Relaxed structures from a DFT study of F on N's site in BN (P63/mmc)

They can include metastable forms and reference structures, such as a clean host or a free molecule. Learned potentials proposed many of the starting structures, and made any amorphous part.

A periodic cell (B48FN47, charge +2), relaxed in r2SCAN+rVV10:
96
Lattice="3.7508 -6.4965 6.5286 -7.5016 0 6.5286 -5.001 -8.662 0" pbc="T T T"
B -1.25 -5.051 1.633
N -3.751 -3.609 1.647
N -1.25 -3.61 1.64
B -2.5 -2.887 1.642
B 0 -2.888 1.639
B -3.75 -9.387 1.659
N -6.252 -7.94 1.697
N -3.751 -7.94 1.692
B -5.001 -7.218 1.677
B -2.499 -7.218 1.653
N -5.001 -5.775 1.691
N -2.501 -5.775 1.655
B -3.749 -5.051 1.656
N -2.5 -1.444 1.653
N 0 -1.444 1.664
B -1.25 -0.724 1.663
B -3.742 -12.279 4.895
N -4.998 -11.552 4.892
N -2.495 -11.556 4.898
B -7.528 -10.121 4.891
B -4.996 -10.134 4.891
B -2.469 -10.132 4.896
N -8.754 -9.381 4.893
N -6.246 -9.4 4.89
N -3.749 -9.399 4.893
N -1.244 -9.385 4.895
B -6.431 -8.042 4.889
B -3.584 -8.035 4.891
B -1.21 -7.951 4.894
B -8.79 -7.946 4.895
N -7.514 -7.204 4.893
F -4.987 -7.225 4.886
N -2.485 -7.207 4.892
N 0.01 -7.216 4.891
B -7.53 -5.755 4.894
B -2.471 -5.761 4.891
B 0.014 -5.775 4.892
B -5 -5.563 4.889
N -1.244 -5.051 4.892
N 1.254 -5.052 4.894
N -6.267 -5.044 4.891
N -3.732 -5.044 4.89
B -6.263 -3.568 4.892
B -3.748 -3.574 4.89
B -1.246 -3.609 4.891
N -5.001 -2.881 4.891
N -2.497 -2.886 4.891
B -5.012 -1.434 4.892
N -7.502 -10.106 8.143
N -5.001 -10.106 8.134
B -6.252 -9.386 8.133
B -3.751 -9.386 8.137
N -6.252 -7.94 8.1
N -3.751 -7.94 8.1
B -7.503 -7.217 8.138
B -5.001 -7.218 8.117
B -2.498 -7.217 8.135
N -7.502 -5.775 8.138
N -5.001 -5.775 8.101
N -2.501 -5.775 8.132
B -6.252 -5.051 8.137
B -3.749 -5.051 8.134
N -3.751 -3.61 8.143
B -3.753 -13.714 8.188
N -6.251 -12.271 8.153
N -3.751 -12.271 8.184
B -5.002 -11.55 8.158
B -7.501 -11.55 8.151
B -2.502 -11.548 8.181
N -10.002 -10.106 8.171
N -2.501 -10.106 8.16
B -8.752 -9.385 8.159
B -1.249 -9.383 8.161
N -8.752 -7.94 8.16
N -1.25 -7.94 8.151
B 0.001 -7.218 8.168
N 0 -5.775 8.174
B -1.249 -5.052 8.156
N -6.252 -3.61 8.151
B -5 -2.888 8.156
B -7.509 -14.436 11.426
N -8.75 -13.715 11.428
N -6.257 -13.71 11.428
B -8.744 -12.278 11.427
B -6.259 -12.268 11.427
N -7.5 -11.549 11.429
N -5.003 -11.544 11.425
B -7.49 -10.11 11.425
B -5.005 -10.095 11.423
N -6.248 -9.381 11.421
N -3.754 -9.375 11.42
B -6.24 -7.939 11.421
B -3.753 -7.929 11.421
N -4.998 -7.214 11.418
N -2.501 -7.215 11.422
B -4.997 -5.774 11.423

A periodic cell (B48FN47), relaxed in r2SCAN+rVV10:
96
Lattice="3.7508 -6.4965 6.5286 -7.5016 0 6.5286 -5.001 -8.662 0" pbc="T T T"
B -3.755 -9.38 1.577
N -6.26 -7.936 1.553
N -3.758 -7.936 1.567
B -5.008 -7.212 1.559
B -2.505 -7.217 1.589
N -5.009 -5.767 1.562
N -2.505 -5.773 1.575
B -1.253 -5.051 1.6
B -3.755 -5.049 1.573
N -3.758 -3.605 1.589
N -1.255 -3.607 1.576
B -2.506 -2.885 1.576
B -0.003 -2.885 1.585
N -2.51 -1.441 1.572
N -0.006 -1.44 1.567
B -1.258 -0.719 1.56
B -6.222 -7.778 4.548
N -6.211 -9.279 4.649
B -5.125 -5.878 4.556
B -7.477 -10.063 4.729
N -7.518 -7.182 4.713
N -6.287 -5.054 4.732
N -3.819 -5.135 4.659
B -3.772 -3.647 4.737
N -2.51 -2.878 4.74
B -3.767 -12.258 4.846
N -2.505 -11.553 4.836
N -5.017 -11.524 4.788
B -5 -10.071 4.767
B -2.487 -10.116 4.828
N -8.741 -9.373 4.802
B -8.754 -7.932 4.814
B -1.231 -7.942 4.845
B -2.529 -5.789 4.78
B -7.547 -5.746 4.781
N -1.278 -5.048 4.8
B -6.255 -3.608 4.841
B -1.264 -3.599 4.767
N -5.001 -2.897 4.815
N -3.732 -9.393 4.858
N -1.243 -9.385 4.857
N -2.481 -7.226 4.869
N 0.005 -7.207 4.87
B -0.017 -5.763 4.864
N 1.235 -5.041 4.899
B -4.99 -1.446 4.863
B -3.626 -8.012 5.203
F -4.453 -7.541 6.192
B -3.76 -13.709 8.104
N -3.759 -12.265 8.13
B -2.509 -11.541 8.139
N -10.007 -10.104 8.127
N -0.009 -5.77 8.136
N -6.258 -12.268 8.162
B -7.508 -11.546 8.171
B -5.008 -11.541 8.179
N -7.506 -10.101 8.183
N -2.508 -10.1 8.23
B -8.756 -9.38 8.155
B -1.256 -9.379 8.198
N -8.754 -7.936 8.16
N -1.258 -7.936 8.239
B -7.501 -7.217 8.234
B -0.009 -7.214 8.151
N -7.505 -5.773 8.194
B -6.252 -5.054 8.234
B -1.261 -5.051 8.184
N -6.256 -3.61 8.155
N -3.757 -3.609 8.184
B -5.006 -2.886 8.154
N -5.005 -10.1 8.279
B -6.256 -9.377 8.275
N -2.508 -5.775 8.285
B -3.759 -5.052 8.28
B -3.754 -9.376 8.365
N -6.256 -7.937 8.357
B -5 -7.219 8.437
B -2.509 -7.22 8.37
N -5.007 -5.773 8.362
N -3.746 -7.943 8.551
N -6.254 -13.71 11.427
B -8.758 -12.273 11.418
B -6.266 -12.267 11.43
N -7.51 -11.547 11.429
N -5.027 -11.53 11.423
B -7.5 -10.104 11.424
B -7.502 -14.438 11.46
N -8.754 -13.714 11.461
B -5.008 -10.089 11.456
N -6.255 -9.373 11.459
N -3.75 -9.381 11.467
B -6.249 -7.93 11.452
B -3.747 -7.935 11.48
N -5 -7.209 11.492
N -2.49 -7.221 11.471
B -5.009 -5.765 11.463

A periodic cell (B48FN47, charge -2), relaxed in r2SCAN+rVV10:
96
Lattice="3.7508 -6.4965 6.5286 -7.5016 0 6.5286 -5.001 -8.662 0" pbc="T T T"
N -5.001 -5.785 1.543
N -3.752 -3.621 1.537
B -3.748 -9.396 1.608
N -6.256 -7.957 1.575
N -3.747 -7.956 1.591
B -5.002 -7.231 1.636
B -2.5 -7.235 1.616
N -2.496 -5.789 1.581
B -3.752 -5.069 1.564
B -1.244 -5.071 1.636
N -1.248 -3.626 1.591
B -2.501 -2.902 1.559
B 0.004 -2.905 1.622
N -2.504 -1.458 1.557
N 0.003 -1.462 1.572
B -1.25 -0.735 1.584
N -6.271 -5.003 4.54
N -6.196 -9.42 4.635
N -3.736 -5.029 4.551
B -3.737 -3.601 4.624
B -4.999 -10.192 4.67
B -7.445 -10.095 4.708
N -3.788 -9.442 4.693
B -6.252 -3.585 4.658
N -4.99 -2.86 4.676
N -2.482 -2.891 4.679
N -5.003 -11.632 4.753
B -2.547 -10.123 4.812
N -8.702 -9.37 4.833
B -7.448 -5.78 4.802
B -2.562 -5.811 4.805
B -5.012 -5.693 4.842
N -1.28 -5.099 4.846
B -1.263 -3.659 4.756
B -4.962 -1.422 4.815
B -3.753 -12.32 4.864
N -2.508 -11.584 4.865
N -1.291 -9.398 4.912
B -5.892 -7.961 4.934
B -8.609 -7.918 4.926
B -0.031 -5.806 4.936
B -4.09 -7.986 4.967
B -1.388 -7.945 4.958
N -7.321 -7.214 4.966
N -2.679 -7.242 4.982
N -0.072 -7.246 4.969
N 1.243 -5.096 4.961
F -5.024 -6.023 6.207
B -3.749 -13.729 8.111
N -3.753 -12.283 8.083
B -4.999 -11.559 8.119
B -2.499 -11.559 8.086
N -9.999 -10.123 8.14
N -2.506 -10.112 8.078
B -1.254 -9.394 8.088
N -1.256 -7.951 8.138
B -0.004 -7.232 8.12
N -0.004 -5.788 8.131
N -6.252 -12.284 8.155
B -7.502 -11.562 8.181
N -7.498 -10.118 8.158
N -5.001 -10.115 8.151
B -8.749 -9.397 8.159
B -6.246 -9.386 8.195
B -3.754 -9.384 8.16
N -8.748 -7.955 8.179
B -2.507 -7.229 8.243
B -1.255 -5.067 8.185
N -6.248 -3.628 8.243
B -4.999 -2.904 8.217
N -6.25 -7.95 8.341
N -3.752 -7.948 8.318
B -7.496 -7.232 8.264
N -7.495 -5.787 8.285
N -2.505 -5.784 8.291
N -3.749 -3.626 8.265
B -5 -7.221 8.406
B -6.24 -5.072 8.38
B -3.761 -5.071 8.391
N -5 -5.782 8.61
N -3.757 -9.366 11.33
N -4.979 -11.552 11.391
B -7.531 -10.107 11.449
B -5.001 -10.109 11.386
B -3.75 -7.933 11.434
N -2.481 -7.212 11.443
B -7.449 -14.432 11.485
N -8.728 -13.73 11.504
N -6.177 -13.714 11.473
B -8.749 -12.284 11.461
B -6.225 -12.27 11.451
N -7.496 -11.558 11.451
N -6.267 -9.392 11.451
B -6.296 -7.95 11.485
N -5.019 -7.233 11.51
B -4.994 -5.793 11.506

A periodic cell (B48FN47, charge -1, atomic moments summing to 0.4 μB), relaxed in r2SCAN+rVV10:
96
Lattice="3.7508 -6.4965 6.5286 -7.5016 0 6.5286 -5.001 -8.662 0" pbc="T T T"
N -6.254 -7.954 1.527
N -3.746 -7.953 1.536
N -5.002 -5.786 1.544
B -3.748 -9.394 1.579
B -5 -7.232 1.56
B -2.497 -7.232 1.589
N -2.495 -5.787 1.582
B -3.75 -5.067 1.563
B -1.243 -5.067 1.647
N -3.752 -3.621 1.556
N -1.249 -3.622 1.606
B -2.501 -2.9 1.567
B 0.003 -2.901 1.634
N -2.503 -1.456 1.553
N 0.003 -1.458 1.564
B -1.249 -0.734 1.552
B -5.001 -10.204 4.738
B -7.457 -10.101 4.73
N -3.789 -9.454 4.724
N -6.2 -9.431 4.678
B -5.951 -7.978 4.718
B -4.035 -8 4.742
N -6.254 -4.986 4.695
N -3.748 -5.011 4.689
B -6.253 -3.557 4.717
B -3.739 -3.577 4.687
N -2.482 -2.889 4.722
N -4.99 -2.848 4.724
N -5.005 -11.634 4.831
B -2.537 -10.136 4.83
N -8.704 -9.367 4.794
B -8.622 -7.921 4.834
N -7.324 -7.219 4.796
N -2.671 -7.25 4.817
B -7.449 -5.777 4.787
B -2.557 -5.81 4.794
N -1.284 -5.103 4.844
B -1.264 -3.66 4.801
B -4.97 -1.41 4.808
B -3.753 -12.326 4.906
N -2.508 -11.587 4.901
N -1.288 -9.405 4.867
B -1.374 -7.957 4.869
N -0.072 -7.251 4.92
B -0.031 -5.812 4.917
N 1.24 -5.101 4.966
B -5.004 -5.56 5.085
F -5.012 -6.224 6.271
B -3.752 -13.728 8.092
N -3.753 -12.282 8.096
B -5.001 -11.557 8.136
B -2.501 -11.56 8.094
N -10 -10.12 8.145
N -2.503 -10.113 8.116
B -1.253 -9.393 8.111
N -1.256 -7.949 8.147
B -0.004 -7.23 8.114
N -0.006 -5.786 8.122
N -6.253 -12.283 8.17
B -7.502 -11.56 8.201
N -7.5 -10.116 8.174
N -5.001 -10.113 8.179
B -8.75 -9.394 8.161
B -6.249 -9.388 8.22
B -3.753 -9.386 8.195
N -8.746 -7.951 8.166
B -1.256 -5.065 8.191
B -4.999 -2.899 8.241
N -6.248 -7.949 8.348
N -3.754 -7.948 8.333
B -7.495 -7.229 8.269
B -2.507 -7.228 8.257
N -7.495 -5.784 8.295
N -2.506 -5.784 8.302
N -6.249 -3.622 8.271
N -3.75 -3.623 8.288
B -5 -7.218 8.444
B -6.242 -5.066 8.412
B -3.758 -5.066 8.419
N -5.001 -5.776 8.633
N -3.759 -9.358 11.337
N -6.176 -13.714 11.42
B -6.223 -12.272 11.412
N -7.494 -11.562 11.434
N -4.973 -11.554 11.364
B -7.524 -10.114 11.423
B -4.999 -10.108 11.379
N -6.266 -9.397 11.43
B -3.754 -7.924 11.422
N -2.484 -7.207 11.421
B -7.452 -14.43 11.454
N -8.728 -13.73 11.496
B -8.747 -12.288 11.461
B -6.295 -7.955 11.459
N -5.023 -7.232 11.492
B -4.994 -5.793 11.497

A periodic cell (B48FN47, charge +1, atomic moments summing to 0.6 μB), relaxed in r2SCAN+rVV10:
96
Lattice="3.7508 -6.4965 6.5286 -7.5016 0 6.5286 -5.001 -8.662 0" pbc="T T T"
B -4.999 -7.219 1.545
B -3.749 -9.385 1.596
N -6.251 -7.941 1.568
N -3.751 -7.941 1.566
B -2.5 -7.221 1.595
N -4.999 -5.774 1.574
N -2.498 -5.777 1.603
B -3.746 -5.053 1.595
B -1.247 -5.055 1.619
N -3.747 -3.611 1.635
N -1.245 -3.611 1.625
B -2.495 -2.891 1.627
B 0.005 -2.889 1.621
N -2.497 -1.447 1.624
N 0.001 -1.445 1.604
B -1.248 -0.724 1.588
F -5.232 -7.081 4.177
B -6.373 -7.978 4.71
B -5.028 -5.648 4.717
N -6.224 -9.365 4.823
N -7.523 -7.205 4.841
B -7.53 -5.756 4.846
N -3.752 -5.081 4.828
B -3.743 -12.271 4.902
N -2.492 -11.555 4.909
N -4.996 -11.541 4.895
B -7.501 -10.107 4.873
N -8.744 -9.385 4.889
B -8.778 -7.947 4.894
N 0.011 -7.217 4.911
B 0.008 -5.776 4.903
N -1.251 -5.057 4.896
N -6.271 -5.037 4.85
N 1.251 -5.049 4.89
B -6.257 -3.578 4.904
B -3.746 -3.605 4.877
B -1.242 -3.612 4.879
N -4.993 -2.89 4.895
N -2.493 -2.888 4.887
B -5 -1.443 4.899
B -4.973 -10.106 4.951
B -2.474 -10.123 4.989
N -1.235 -9.389 4.977
B -1.219 -7.95 4.991
B -2.484 -5.793 4.954
N -3.728 -9.397 5.12
N -2.475 -7.225 5.121
B -3.617 -8.014 5.412
B -3.752 -13.716 8.12
N -3.749 -12.272 8.147
B -2.499 -11.549 8.136
N -8.751 -7.941 8.148
N -7.499 -5.777 8.15
N -6.251 -12.271 8.176
B -5.001 -11.55 8.173
B -7.502 -11.549 8.177
N -10.001 -10.107 8.152
N -7.5 -10.106 8.171
N -5 -10.108 8.195
N -2.497 -10.108 8.193
B -8.751 -9.385 8.16
B -6.25 -9.384 8.185
B -3.748 -9.389 8.215
B -1.245 -9.386 8.187
N -6.248 -7.941 8.171
N -3.742 -7.945 8.23
N -1.244 -7.943 8.206
B -7.499 -7.22 8.161
B -4.996 -7.222 8.19
B -2.493 -7.219 8.222
B 0.005 -7.22 8.169
N -4.997 -5.779 8.173
N -2.497 -5.777 8.201
N 0.001 -5.777 8.16
B -6.247 -5.056 8.165
B -3.747 -5.055 8.188
B -1.248 -5.052 8.179
N -6.248 -3.613 8.156
N -3.75 -3.612 8.172
B -4.999 -2.888 8.164
B -7.505 -14.438 11.425
N -8.75 -13.718 11.413
N -6.254 -13.714 11.43
B -8.745 -12.278 11.421
B -6.259 -12.27 11.42
N -7.499 -11.55 11.425
N -5.007 -11.543 11.411
B -7.49 -10.109 11.447
B -5.004 -10.096 11.427
N -6.246 -9.379 11.431
N -3.752 -9.377 11.441
B -6.241 -7.937 11.427
B -3.748 -7.933 11.431
N -4.994 -7.215 11.418
N -2.493 -7.219 11.432
B -5 -5.773 11.415

A periodic cell (B48FN47, charge +1, atomic moments summing to 0.6 μB), relaxed in r2SCAN+rVV10:
96
Lattice="3.7508 -6.4965 6.5286 -7.5016 0 6.5286 -5.001 -8.662 0" pbc="T T T"
N -6.277 -7.976 1.506
N -3.773 -7.971 1.532
B -5.023 -7.251 1.504
N -5.023 -5.808 1.532
B -3.773 -9.413 1.576
B -2.523 -7.252 1.58
N -2.521 -5.808 1.603
B -3.773 -5.089 1.583
B -1.27 -5.085 1.626
N -3.775 -3.645 1.627
N -1.274 -3.642 1.631
B -2.525 -2.922 1.621
B -0.024 -2.92 1.626
N -2.524 -1.479 1.601
N -0.022 -1.476 1.588
B -1.274 -0.758 1.554
F -5.262 -7.31 4.019
B -6.378 -7.989 4.575
N -6.259 -9.373 4.795
N -7.527 -7.211 4.788
B -3.746 -12.244 4.904
N -4.997 -11.512 4.902
N -2.499 -11.521 4.914
B -7.52 -10.095 4.877
B -5 -10.079 4.92
N -8.764 -9.377 4.875
N -1.244 -9.362 4.944
B -8.784 -7.936 4.865
B -1.211 -7.925 4.948
N 0.018 -7.193 4.89
B -7.514 -5.77 4.899
B 0.018 -5.75 4.892
N -1.233 -5.023 4.912
N 1.259 -5.025 4.879
B -1.24 -3.581 4.902
N -2.496 -2.868 4.922
B -5.015 -1.432 4.906
B -2.488 -10.086 4.976
N -2.466 -7.181 5.047
B -2.46 -5.742 4.995
N -6.247 -5.065 5.034
N -3.723 -5.038 5.015
B -6.25 -3.591 4.975
B -3.742 -3.576 4.96
N -4.998 -2.881 4.953
N -3.758 -9.339 5.067
B -4.971 -5.64 5.128
B -3.616 -7.948 5.217
B -3.775 -13.751 8.082
N -3.774 -12.307 8.114
B -2.522 -11.586 8.108
N -8.774 -7.974 8.143
B -0.022 -7.254 8.144
N -0.024 -5.81 8.132
N -6.272 -12.306 8.17
B -7.521 -11.581 8.182
B -5.023 -11.584 8.154
N -10.027 -10.137 8.155
N -7.523 -10.138 8.168
N -5.023 -10.14 8.167
N -2.524 -10.143 8.163
B -8.774 -9.417 8.155
B -6.273 -9.416 8.166
B -3.773 -9.42 8.176
B -1.273 -9.421 8.168
N -6.273 -7.972 8.158
N -3.773 -7.974 8.175
N -1.272 -7.977 8.178
B -7.524 -7.251 8.158
B -2.52 -7.253 8.193
B -5.024 -7.25 8.175
N -7.521 -5.808 8.164
N -5.024 -5.805 8.179
N -2.523 -5.81 8.19
B -6.275 -5.081 8.183
B -3.77 -5.084 8.199
B -1.272 -5.087 8.169
N -6.273 -3.638 8.178
N -3.771 -3.642 8.19
B -5.021 -2.918 8.181
B -7.513 -14.423 11.412
N -8.755 -13.694 11.399
N -6.262 -13.703 11.418
B -8.749 -12.251 11.414
B -6.254 -12.26 11.412
N -7.498 -11.533 11.412
N -4.996 -11.54 11.427
B -7.493 -10.093 11.427
B -5.001 -10.094 11.434
N -6.246 -9.37 11.417
N -3.746 -9.381 11.447
B -6.238 -7.926 11.408
B -3.75 -7.931 11.418
N -4.994 -7.203 11.396
N -2.505 -7.206 11.416
B -4.998 -5.758 11.4

A periodic cell (B48FN47), relaxed in r2SCAN+rVV10:
96
Lattice="3.7508 -6.4965 6.5286 -7.5016 0 6.5286 -5.001 -8.662 0" pbc="T T T"
N -6.261 -7.967 1.535
N -3.755 -7.968 1.542
B -5.007 -7.245 1.544
B -1.257 -0.75 1.54
B -3.754 -9.412 1.561
B -2.503 -7.244 1.578
N -5.008 -5.802 1.558
N -2.504 -5.8 1.584
B -3.757 -5.08 1.571
B -1.252 -5.08 1.638
N -3.76 -3.635 1.575
N -1.256 -3.636 1.603
B -2.507 -2.915 1.571
B -0.004 -2.916 1.62
N -2.509 -1.471 1.55
N -0.005 -1.473 1.555
B -6.06 -7.976 4.54
B -3.939 -7.994 4.556
B -5.008 -10.166 4.722
B -7.487 -10.088 4.741
N -6.222 -9.4 4.658
N -3.782 -9.419 4.683
N -7.354 -7.205 4.67
N -2.649 -7.229 4.692
N -5.013 -11.589 4.838
B -2.52 -10.116 4.798
N -1.283 -9.382 4.813
N -8.721 -9.35 4.772
B -8.659 -7.909 4.757
B -1.346 -7.94 4.789
B -7.458 -5.758 4.805
B -2.553 -5.783 4.811
N -1.287 -5.074 4.845
B -3.752 -3.562 4.815
B -1.272 -3.629 4.827
B -6.253 -3.546 4.847
N -2.497 -2.869 4.78
N -4.996 -2.836 4.836
B -4.987 -1.396 4.833
B -3.756 -12.293 4.889
N -2.51 -11.558 4.881
N -0.064 -7.227 4.872
B -0.03 -5.787 4.883
N 1.234 -5.068 4.932
N -6.252 -4.984 4.905
N -3.759 -5.001 4.89
B -5.007 -5.577 5.242
F -5.008 -6.565 6.187
B -3.761 -13.74 8.085
N -3.759 -12.295 8.105
B -5.009 -11.573 8.14
B -2.507 -11.574 8.11
N -10.005 -10.133 8.125
B -8.756 -9.407 8.144
B -1.259 -9.408 8.136
N -8.754 -7.963 8.149
B -0.011 -7.246 8.11
N -0.011 -5.802 8.11
N -6.26 -12.297 8.156
B -7.509 -11.574 8.182
N -7.507 -10.129 8.164
N -5.007 -10.129 8.192
N -2.51 -10.13 8.151
B -6.256 -9.405 8.227
B -3.758 -9.402 8.225
N -1.262 -7.964 8.158
B -1.262 -5.079 8.173
N -6.257 -3.635 8.248
B -5.006 -2.913 8.214
N -6.257 -7.966 8.342
N -3.761 -7.964 8.344
B -7.503 -7.243 8.258
B -2.513 -7.244 8.26
N -7.504 -5.798 8.273
N -2.511 -5.799 8.275
N -3.757 -3.635 8.255
B -5.009 -7.235 8.426
B -6.252 -5.078 8.373
B -3.762 -5.078 8.376
N -5.007 -5.788 8.555
B -7.468 -14.41 11.418
N -6.192 -13.696 11.366
B -8.748 -12.266 11.429
B -6.229 -12.255 11.374
N -7.495 -11.541 11.402
N -4.974 -11.539 11.357
B -7.517 -10.096 11.39
B -4.999 -10.089 11.396
N -6.264 -9.378 11.417
N -3.758 -9.347 11.387
B -6.288 -7.934 11.43
B -3.758 -7.907 11.426
N -2.493 -7.187 11.412
N -8.738 -13.706 11.461
N -5.023 -7.209 11.465
B -5.002 -5.769 11.464

A periodic cell (B48FN47, charge -1, atomic moments summing to 0.4 μB), relaxed in r2SCAN+rVV10:
96
Lattice="3.7508 -6.4965 6.5286 -7.5016 0 6.5286 -5.001 -8.662 0" pbc="T T T"
N -6.244 -8.001 1.511
N -3.735 -7.998 1.515
N -2.495 -1.502 1.542
N 0.013 -1.504 1.541
B -1.24 -0.78 1.532
B -3.739 -9.438 1.553
B -4.99 -7.277 1.553
B -2.487 -7.275 1.567
N -4.992 -5.831 1.553
N -2.485 -5.829 1.568
B -3.74 -5.112 1.56
B -1.231 -5.112 1.628
N -3.742 -3.666 1.556
N -1.238 -3.667 1.589
B -2.49 -2.945 1.558
B 0.016 -2.948 1.611
B -5.007 -10.21 4.701
B -7.46 -10.103 4.71
N -3.794 -9.458 4.685
N -6.205 -9.435 4.653
B -5.93 -7.984 4.682
B -4.056 -8.008 4.695
N -3.758 -5.014 4.712
B -3.742 -3.579 4.696
N -2.488 -2.891 4.71
N -5.011 -11.639 4.8
B -2.546 -10.139 4.794
N -8.707 -9.363 4.78
N -1.296 -9.407 4.842
B -1.386 -7.958 4.838
B -8.62 -7.917 4.818
N -2.684 -7.258 4.778
N -7.319 -7.221 4.788
B -7.444 -5.783 4.841
B -2.56 -5.821 4.775
N -1.288 -5.109 4.82
N -6.248 -4.984 4.818
B -1.27 -3.666 4.776
B -6.256 -3.556 4.781
N -4.991 -2.847 4.766
B -4.971 -1.407 4.818
B -3.757 -12.329 4.881
N -2.511 -11.589 4.877
N -0.08 -7.259 4.899
B -0.034 -5.82 4.894
N 1.234 -5.102 4.946
B -4.992 -5.547 5.169
F -4.946 -6.306 6.284
B -3.74 -13.775 8.084
N -3.742 -12.329 8.102
B -4.99 -11.604 8.141
B -2.491 -11.606 8.101
N -9.989 -10.164 8.115
N -2.494 -10.159 8.136
B -8.739 -9.44 8.134
B -1.243 -9.44 8.121
N -8.736 -7.997 8.141
B 0.005 -7.275 8.107
N 0.004 -5.832 8.115
N -6.242 -12.328 8.161
B -7.492 -11.608 8.184
N -7.489 -10.163 8.154
N -4.992 -10.16 8.183
B -6.24 -9.434 8.215
B -3.744 -9.433 8.208
N -1.246 -7.997 8.15
B -1.246 -5.111 8.184
N -6.236 -3.669 8.247
B -4.989 -2.942 8.217
N -6.238 -7.995 8.338
N -3.743 -7.995 8.339
B -7.487 -7.277 8.255
B -2.496 -7.274 8.265
N -7.484 -5.832 8.275
N -2.496 -5.83 8.296
N -3.742 -3.67 8.265
B -6.232 -5.112 8.404
B -3.748 -5.111 8.421
B -4.991 -7.266 8.454
N -4.992 -5.821 8.637
B -7.457 -14.429 11.446
N -6.179 -13.714 11.41
B -8.752 -12.289 11.445
B -6.223 -12.273 11.412
N -7.496 -11.563 11.421
N -4.971 -11.556 11.394
B -7.531 -10.115 11.412
B -5.003 -10.109 11.407
N -6.271 -9.398 11.432
N -3.76 -9.359 11.378
B -3.759 -7.925 11.435
N -2.489 -7.206 11.423
N -8.734 -13.731 11.484
B -6.3 -7.955 11.454
N -5.026 -7.233 11.486
B -5.001 -5.795 11.48

A periodic cell (B48FN47, charge +1, atomic moments summing to 0.6 μB), relaxed in r2SCAN+rVV10:
96
Lattice="3.7508 -6.4965 6.5286 -7.5016 0 6.5286 -5.001 -8.662 0" pbc="T T T"
B -3.757 -9.408 1.592
N -6.26 -7.962 1.594
N -3.755 -7.963 1.6
B -5.007 -7.24 1.596
B -2.504 -7.238 1.602
N -5.009 -5.798 1.611
N -2.506 -5.796 1.61
B -3.758 -5.076 1.605
B -1.255 -5.074 1.627
N -3.758 -3.633 1.606
N -1.257 -3.631 1.61
B -2.508 -2.91 1.594
B -0.006 -2.91 1.617
N -2.508 -1.466 1.584
N -0.008 -1.466 1.594
B -1.258 -0.745 1.579
B -6.34 -8.011 4.586
B -3.665 -8.019 4.631
N -6.245 -9.392 4.724
N -7.474 -7.191 4.715
N -2.532 -7.199 4.745
B -7.52 -10.102 4.791
B -5.006 -10.13 4.777
B -2.487 -10.116 4.838
N -8.749 -9.36 4.802
N -3.763 -9.398 4.764
N -1.258 -9.371 4.842
B -8.755 -7.921 4.787
B -1.253 -7.933 4.816
N -2.503 -2.872 4.836
B -3.751 -12.27 4.888
N -5.007 -11.551 4.86
N -2.502 -11.545 4.887
N -0.015 -7.207 4.873
B -2.509 -5.752 4.869
B -0.006 -5.765 4.881
B -7.501 -5.744 4.861
N -1.263 -5.046 4.878
N 1.243 -5.045 4.905
B -6.26 -3.56 4.899
B -3.757 -3.568 4.881
B -1.259 -3.604 4.864
N -5.004 -2.856 4.881
B -5.007 -1.413 4.854
N -6.258 -5.013 4.977
N -3.752 -5.018 4.968
B -5.006 -5.609 5.197
F -4.997 -6.909 5.774
B -3.762 -13.736 8.115
N -6.258 -12.292 8.144
N -3.757 -12.294 8.132
B -5.007 -11.57 8.144
B -2.508 -11.57 8.14
N -10.007 -10.125 8.138
B -8.755 -9.405 8.144
B -1.257 -9.406 8.149
N -8.757 -7.961 8.148
B -0.009 -7.241 8.123
N -0.01 -5.797 8.122
B -7.508 -11.571 8.16
N -7.507 -10.128 8.152
N -5.008 -10.127 8.171
N -2.508 -10.127 8.16
B -6.258 -9.404 8.191
B -3.758 -9.404 8.196
N -6.257 -7.962 8.246
N -3.758 -7.962 8.249
N -1.259 -7.962 8.151
B -7.505 -7.241 8.201
B -2.509 -7.241 8.203
N -7.508 -5.796 8.199
N -2.509 -5.797 8.195
B -6.258 -5.073 8.24
B -3.757 -5.072 8.24
B -1.259 -5.074 8.151
N -6.258 -3.63 8.188
N -3.759 -3.629 8.188
B -5.008 -2.907 8.174
B -5.008 -7.238 8.28
N -5.007 -5.791 8.299
B -7.501 -14.416 11.412
N -8.752 -13.7 11.438
N -6.242 -13.696 11.382
B -8.747 -12.261 11.425
B -6.249 -12.253 11.396
N -7.499 -11.534 11.416
N -4.994 -11.532 11.403
B -7.501 -10.093 11.408
B -5.003 -10.084 11.42
N -6.255 -9.368 11.424
N -3.757 -9.356 11.411
B -6.258 -7.926 11.423
B -3.757 -7.912 11.419
N -5.01 -7.201 11.437
N -2.502 -7.195 11.408
B -5.003 -5.761 11.437
